Relaxed structures: MgCd4Te5

Films of MgCd4Te5 with (100) faces were cut to different thicknesses. Each has the bulk's composition, and bare surfaces. Indices refer to the conventional cell of the ordered crystal (Imm2). On the cubic axes of the simpler crystal in which Mg and Cd aren't told apart, (100) is of the type {110}. The in-plane lattice was held at the bulk's, and all atoms relaxed.

The (100) surface of MgCd4Te5 (Imm2), 4.7 Å film, relaxed in PBE (Quantum ESPRESSO):
20
Lattice="23.3445 0 0 0 6.5973 0 0 0 15.3351" pbc="T T F"
Te 6.994 4.697 6.222
Te 16.351 4.697 6.222
Te 2.309 4.686 6.27
Te 11.672 4.741 6.258
Te 21.036 4.686 6.27
Cd 4.666 3.528 7.314
Cd 9.335 3.548 7.307
Cd 14.009 3.548 7.307
Cd 18.678 3.528 7.314
Mg 0 3.571 7.344
Cd 2.337 0.25 8.028
Cd 7.006 0.23 8.021
Cd 16.339 0.23 8.021
Cd 21.007 0.25 8.028
Mg 11.672 0.273 7.991
Te 0 1.442 9.077
Te 4.679 1.399 9.113
Te 9.364 1.388 9.065
Te 13.981 1.388 9.065
Te 18.666 1.399 9.113

The (100) surface of MgCd4Te5 (Imm2), 7.0 Å film, relaxed in PBE (Quantum ESPRESSO):
30
Lattice="23.3445 0 0 0 6.5973 0 0 0 17.6703" pbc="T T F"
Te 2.293 4.93 6.31
Te 6.99 4.942 6.303
Te 16.354 4.942 6.303
Te 21.052 4.93 6.31
Te 11.672 4.989 6.361
Mg 0 3.541 6.968
Cd 4.648 3.554 6.987
Cd 9.338 3.576 7.009
Cd 14.006 3.576 7.009
Cd 18.697 3.554 6.987
Te 4.647 1.412 8.835
Te 9.35 1.411 8.835
Te 13.995 1.411 8.835
Te 18.697 1.412 8.835
Te 0 1.488 8.835
Cd 2.295 6.283 8.835
Cd 6.995 6.291 8.835
Cd 16.35 6.291 8.835
Cd 21.049 6.283 8.835
Mg 11.672 6.353 8.835
Mg 0 3.541 10.702
Cd 4.648 3.554 10.683
Cd 9.338 3.576 10.661
Cd 14.006 3.576 10.661
Cd 18.697 3.554 10.683
Te 11.672 4.989 11.309
Te 2.293 4.93 11.36
Te 6.99 4.942 11.367
Te 16.354 4.942 11.367
Te 21.052 4.93 11.36

The (100) surface of MgCd4Te5 (Imm2), 9.3 Å film, relaxed in PBE (Quantum ESPRESSO):
40
Lattice="23.3445 0 0 0 6.5973 0 0 0 20.0054" pbc="T T F"
Te 6.992 4.915 6.235
Te 16.352 4.915 6.235
Te 2.29 4.918 6.284
Te 21.055 4.918 6.284
Te 11.672 4.964 6.272
Cd 4.65 3.625 7.11
Cd 9.341 3.63 7.104
Cd 14.003 3.63 7.104
Cd 18.695 3.625 7.11
Mg 0 3.642 7.174
Cd 7.01 6.432 8.627
Mg 11.672 6.438 8.635
Cd 16.335 6.432 8.627
Cd 2.322 6.44 8.669
Cd 21.023 6.44 8.669
Te 4.67 1.496 8.95
Te 9.37 1.48 8.919
Te 13.975 1.48 8.919
Te 18.675 1.496 8.95
Te 0 1.549 8.986
Te 11.672 4.848 11.02
Te 2.303 4.779 11.086
Te 7.003 4.795 11.056
Te 16.342 4.795 11.056
Te 21.042 4.779 11.086
Cd 9.35 3.141 11.337
Cd 13.994 3.141 11.337
Mg 0 3.139 11.37
Cd 4.662 3.133 11.379
Cd 18.682 3.133 11.379
Mg 11.672 0.344 12.832
Cd 2.331 0.331 12.902
Cd 7.023 0.326 12.895
Cd 16.322 0.326 12.895
Cd 21.013 0.331 12.902
Te 9.382 1.619 13.722
Te 13.962 1.619 13.722
Te 0 1.665 13.734
Te 4.68 1.616 13.771
Te 18.664 1.616 13.771
